Relaxed structures: In2Ga3AlAs6

In In2Ga3AlAs6, a fraction x of the As atoms was replaced by Sb. Every composition used one cell of 12 atoms with 6 of these sites, and the atoms and the lattice relaxed.

In2Ga3AlAs6 (Cm), relaxed in r2SCAN (VASP):
{"group": "Cm", "cell": {"a": 21.311, "b": 4.095, "c": 6.752, "beta": 90.04}, "sites": [["Al", "2a", 0.4448, 0, 0.9988], ["As", "2a", 0.0549, 0.5, 0.8919], ["As", "2a", 0.117, 0, 0.3632], ["As", "2a", 0.2165, 0, 0.8635], ["As", "2a", 0.2783, 0.5, 0.3917], ["As", "2a", 0.395, 0.5, 0.8668], ["As", "2a", 0.4384, 0, 0.3658], ["Ga", "2a", 0.1102, 0, 0.0001], ["Ga", "2a", 0.2233, 0, 0.5008], ["Ga", "2a", 0.3882, 0.5, 0.4999], ["In", "2a", 0.055, 0.5, 0.5008], ["In", "2a", 0.2784, 0.5, 0.0008]]}

In2Ga3AlAs6 (Cm), relaxed in PBEsol (VASP):
{"group": "Cm", "cell": {"a": 21.265, "b": 4.092, "c": 6.738, "beta": 90.04}, "sites": [["Al", "2a", 0.0551, 0.5, 0.0012], ["As", "2a", 0.0617, 0.5, 0.6335], ["As", "2a", 0.1051, 0, 0.1335], ["As", "2a", 0.2219, 0, 0.6084], ["As", "2a", 0.2832, 0.5, 0.1362], ["As", "2a", 0.3832, 0.5, 0.6367], ["As", "2a", 0.4448, 0, 0.1086], ["Ga", "2a", 0.1118, 0, 0.5], ["Ga", "2a", 0.2768, 0.5, 0.4993], ["Ga", "2a", 0.3896, 0.5, 0.0001], ["In", "2a", 0.2214, 0, 0.999], ["In", "2a", 0.4452, 0, 0.4995]]}

In2Ga3AlSb2As4 (Cm), relaxed in PBEsol (VASP):
{"group": "Cm", "cell": {"a": 21.852, "b": 4.205, "c": 6.9, "beta": 90.09}, "sites": [["Al", "2a", 0.0602, 0.5, 0.9904], ["As", "2a", 0.0614, 0.5, 0.628], ["As", "2a", 0.1053, 0, 0.1283], ["As", "2a", 0.2818, 0.5, 0.1371], ["As", "2a", 0.3846, 0.5, 0.638], ["Ga", "2a", 0.1073, 0, 0.4905], ["Ga", "2a", 0.2826, 0.5, 0.4922], ["Ga", "2a", 0.3838, 0.5, 0.9934], ["In", "2a", 0.2211, 0, 0.0174], ["In", "2a", 0.4453, 0, 0.5179], ["Sb", "2a", 0.222, 0, 0.6112], ["Sb", "2a", 0.4446, 0, 0.1117]]}

In2Ga3AlSb2As4 (Cm), relaxed in PBE+D3(BJ) (CP2K):
{"group": "Cm", "cell": {"a": 21.967, "b": 4.222, "c": 6.938, "beta": 90.09}, "sites": [["Al", "2a", 0.0603, 0.5, 0.9882], ["As", "2a", 0.0614, 0.5, 0.6278], ["As", "2a", 0.105, 0, 0.1249], ["As", "2a", 0.2822, 0.5, 0.1387], ["As", "2a", 0.3843, 0.5, 0.6393], ["Ga", "2a", 0.1067, 0, 0.4865], ["Ga", "2a", 0.2822, 0.5, 0.4945], ["Ga", "2a", 0.3845, 0.5, 0.9949], ["In", "2a", 0.2213, 0, 0.0181], ["In", "2a", 0.4452, 0, 0.5189], ["Sb", "2a", 0.2212, 0, 0.6117], ["Sb", "2a", 0.4456, 0, 0.1125]]}

In2Ga3AlSb3As3 (Cm), relaxed in PBEsol (VASP):
{"group": "Cm", "cell": {"a": 22.059, "b": 4.239, "c": 7.013, "beta": 90.18}, "sites": [["Al", "2a", 0.4441, 0, 0.9806], ["As", "2a", 0.0524, 0.5, 0.8906], ["As", "2a", 0.2802, 0.5, 0.3917], ["As", "2a", 0.3951, 0.5, 0.8652], ["Ga", "2a", 0.1046, 0, 0.9906], ["Ga", "2a", 0.2293, 0, 0.4907], ["Ga", "2a", 0.3843, 0.5, 0.5118], ["In", "2a", 0.0539, 0.5, 0.5157], ["In", "2a", 0.2843, 0.5, 0.0144], ["Sb", "2a", 0.1175, 0, 0.3636], ["Sb", "2a", 0.2179, 0, 0.865], ["Sb", "2a", 0.4366, 0, 0.3642]]}

In2Ga3AlSb3As3 (Cm), relaxed in PBE+D3(BJ) (CP2K):
{"group": "Cm", "cell": {"a": 22.178, "b": 4.259, "c": 7.053, "beta": 90.17}, "sites": [["Al", "2a", 0.0561, 0.5, 0.0173], ["As", "2a", 0.1044, 0, 0.1323], ["As", "2a", 0.2194, 0, 0.6076], ["As", "2a", 0.4486, 0, 0.1087], ["Ga", "2a", 0.1153, 0, 0.486], ["Ga", "2a", 0.2708, 0.5, 0.5125], ["Ga", "2a", 0.3958, 0.5, 0.0126], ["In", "2a", 0.2157, 0, 0.9847], ["In", "2a", 0.4459, 0, 0.4832], ["Sb", "2a", 0.0632, 0.5, 0.6358], ["Sb", "2a", 0.2821, 0.5, 0.1368], ["Sb", "2a", 0.3827, 0.5, 0.6385]]}

In2Ga3AlSb5As (Cm), relaxed in r2SCAN (VASP):
{"group": "Cm", "cell": {"a": 22.718, "b": 4.372, "c": 7.219, "beta": 90.01}, "sites": [["Al", "2a", 0.0561, 0.5, 0.9954], ["As", "2a", 0.2223, 0, 0.3937], ["Ga", "2a", 0.1181, 0, 0.4937], ["Ga", "2a", 0.2714, 0.5, 0.4973], ["Ga", "2a", 0.3882, 0.5, 0.996], ["In", "2a", 0.2215, 0, 0.0235], ["In", "2a", 0.4452, 0, 0.4973], ["Sb", "2a", 0.0636, 0.5, 0.3662], ["Sb", "2a", 0.1082, 0, 0.8635], ["Sb", "2a", 0.28, 0.5, 0.8671], ["Sb", "2a", 0.3809, 0.5, 0.3627], ["Sb", "2a", 0.4444, 0, 0.8875]]}

In2Ga3AlSb5As (Cm), relaxed in PBEsol (VASP):
{"group": "Cm", "cell": {"a": 22.614, "b": 4.359, "c": 7.186, "beta": 90.03}, "sites": [["Al", "2a", 0.0561, 0.5, 0.9953], ["As", "2a", 0.2226, 0, 0.3938], ["Ga", "2a", 0.1181, 0, 0.4936], ["Ga", "2a", 0.2714, 0.5, 0.4971], ["Ga", "2a", 0.3881, 0.5, 0.9958], ["In", "2a", 0.2215, 0, 0.0237], ["In", "2a", 0.4453, 0, 0.4971], ["Sb", "2a", 0.0637, 0.5, 0.3669], ["Sb", "2a", 0.1083, 0, 0.8632], ["Sb", "2a", 0.2797, 0.5, 0.8672], ["Sb", "2a", 0.381, 0.5, 0.363], ["Sb", "2a", 0.4442, 0, 0.8873]]}

In2Ga3AlSb6 (Cm), relaxed in r2SCAN (VASP):
{"group": "Cm", "cell": {"a": 23.005, "b": 4.426, "c": 7.3, "beta": 90.02}, "sites": [["Al", "2a", 0.4448, 0, 0.9989], ["Ga", "2a", 0.1106, 0, 0.0003], ["Ga", "2a", 0.2231, 0, 0.5007], ["Ga", "2a", 0.3882, 0.5, 0.4999], ["In", "2a", 0.0551, 0.5, 0.5009], ["In", "2a", 0.2782, 0.5, 0.001], ["Sb", "2a", 0.0556, 0.5, 0.8893], ["Sb", "2a", 0.1162, 0, 0.3644], ["Sb", "2a", 0.2173, 0, 0.8646], ["Sb", "2a", 0.2781, 0.5, 0.3894], ["Sb", "2a", 0.3937, 0.5, 0.8665], ["Sb", "2a", 0.4391, 0, 0.3682]]}

In2Ga3AlSb6 (Cm), relaxed in PBEsol (VASP):
{"group": "Cm", "cell": {"a": 22.903, "b": 4.411, "c": 7.266, "beta": 90.02}, "sites": [["Al", "2a", 0.4448, 0, 0.9993], ["Ga", "2a", 0.1107, 0, 0.9998], ["Ga", "2a", 0.223, 0, 0.5003], ["Ga", "2a", 0.3881, 0.5, 0.4996], ["In", "2a", 0.055, 0.5, 0.5009], ["In", "2a", 0.2784, 0.5, 0.0012], ["Sb", "2a", 0.0559, 0.5, 0.8891], ["Sb", "2a", 0.116, 0, 0.3644], ["Sb", "2a", 0.2176, 0, 0.8648], ["Sb", "2a", 0.2779, 0.5, 0.3894], ["Sb", "2a", 0.3937, 0.5, 0.8663], ["Sb", "2a", 0.439, 0, 0.369]]}
